Relaxed structures: ThCo9Si2

In ThCo9Si2, one Co atom in 18 (10-fold site) was replaced by Al or Fe. All runs used one cell of 24 atoms, in which the atoms and the lattice relaxed.

ThCo9Si2 (I41/amd), spin-polarized, relaxed in PBEsol:
{"group": "I4_1/amd", "origin": 2, "cell": {"a": 9.595, "c": 6.194}, "sites": [["Co", "4a", 0, 0.25, 0.875], ["Co", "32i", 0.1247, 0.0439, 0.6855], ["Si", "8c", 0, 0, 0], ["Th", "4b", 0, 0.25, 0.375]]}

ThCo9Si2 (I41/amd), spin-polarized, relaxed in HSE06 (doubtful):
{"group": "I4_1/amd", "origin": 2, "cell": {"a": 9.718, "c": 6.93}, "sites": [["Co", "4a", 0, 0.25, 0.875], ["Co", "32i", 0.1239, 0.0422, 0.6958], ["Si", "8c", 0, 0, 0], ["Th", "4b", 0, 0.25, 0.375]]}

Al substituting for Co (10-fold site) in ThCo9Si2 (I41/amd), 1 in 18, spin-polarized, relaxed in PBEsol:
24
Lattice="-0.0128 -0.0165 6.2138 4.7993 4.854 3.0842 -4.773 4.8149 3.104" pbc="T T T"
Co -1.19 1.984 1.917
Co 1.213 1.987 1.944
Co -1.979 3.646 3.473
Co 1.971 3.625 3.485
Si -0.006 2.433 3.87
Co 0.018 4.83 4.657
Si 2.421 4.822 5.407
Si -2.279 4.884 5.453
Co -1.196 2.827 5.819
Co 1.193 2.836 5.838
Co 1.248 6.805 5.75
Co -1.148 6.859 5.882
Th -0.041 0.043 6.17
Co -4.747 4.798 6.196
Co 2.855 6.018 7.341
Co -2.83 3.604 7.353
Co 2.792 3.632 7.396
Co -2.805 6.028 7.395
Th -0.029 4.745 7.778
Al 1.186 7.636 8.041
Co -1.201 7.654 8.174
Co -1.991 6.02 9.697
Co 1.951 6.038 9.683
Si -0.047 7.211 10.128

Al substituting for Co (10-fold site) in ThCo9Si2 (I41/amd), 1 in 18, spin-polarized, relaxed in r2SCAN (doubtful):
24
Lattice="-0.0163 -0.0342 6.4194 4.8633 4.8854 3.1699 -4.7991 4.8056 3.1956" pbc="T T T"
Co -1.182 1.981 2.013
Co 1.196 2.031 2.038
Co -1.981 3.701 3.598
Co 1.97 3.644 3.656
Si -0.022 2.368 3.992
Co 0.07 4.821 4.773
Si -2.256 4.879 5.628
Si 2.521 4.859 5.595
Co 1.248 6.84 5.883
Co -1.165 2.79 5.973
Co 1.184 2.856 5.973
Co -1.115 6.886 6.036
Th -0.028 0.007 6.369
Co -4.743 4.755 6.416
Co -2.84 3.559 7.546
Co 2.872 6.056 7.527
Co 2.777 3.688 7.636
Co -2.8 5.991 7.599
Th -0.038 4.775 8.01
Al 1.233 7.658 8.3
Co -1.194 7.662 8.467
Co 2.043 5.953 9.954
Co -2.021 6.023 10.061
Si -0.026 7.196 10.418

Fe substituting for Co (10-fold site) in ThCo9Si2 (I41/amd), 1 in 18, spin-polarized, relaxed in PBEsol:
24
Lattice="-0.0053 -0.0017 6.1929 4.8 4.816 3.091 -4.7944 4.8052 3.0992" pbc="T T T"
Co -1.199 1.977 1.922
Co 1.199 1.983 1.925
Co -1.986 3.611 3.475
Co 1.976 3.613 3.472
Si -0.003 2.413 3.868
Co 0.002 4.807 4.645
Si -2.364 4.828 5.426
Si 2.403 4.81 5.41
Co -1.193 2.826 5.818
Co 1.195 2.83 5.817
Co -1.188 6.806 5.832
Co 1.205 6.789 5.809
Th -0.012 0.011 6.182
Co -4.777 4.796 6.182
Co -2.831 3.605 7.358
Co 2.814 3.616 7.365
Co -2.82 6.009 7.372
Co 2.831 6.005 7.36
Th -0.012 4.786 7.746
Co -1.187 7.635 8.127
Fe 1.191 7.635 8.09
Co -1.986 6.008 9.668
Co 1.961 6.022 9.658
Si -0.018 7.196 10.076

Fe substituting for Co (10-fold site) in ThCo9Si2 (I41/amd), 1 in 18, spin-polarized, relaxed in r2SCAN (doubtful):
24
Lattice="-0.0137 -0.0074 6.3595 4.8628 4.8874 3.1633 -4.8119 4.8229 3.1847" pbc="T T T"
Co -1.2 1.968 2.025
Co 1.184 2.004 2.002
Co 2.022 3.65 3.583
Co -2.027 3.675 3.576
Si 0.001 2.497 3.969
Co 0.035 4.843 4.756
Si 2.378 4.867 5.548
Si -2.243 4.879 5.572
Co -1.165 2.807 5.947
Co 1.211 2.848 5.932
Co 1.216 6.886 5.932
Co -1.14 6.889 5.97
Th -0.036 0.015 6.348
Co -2.875 3.614 7.5
Co 2.835 3.694 7.539
Co -2.836 6.021 7.535
Co 2.898 6.072 7.497
Th 0 4.826 7.956
Fe 1.253 7.728 8.349
Co -1.161 7.715 8.375
Co 0.087 9.661 9.518
Co 2.025 6.059 9.948
Co -2.014 6.05 9.953
Si -0.009 7.163 10.336
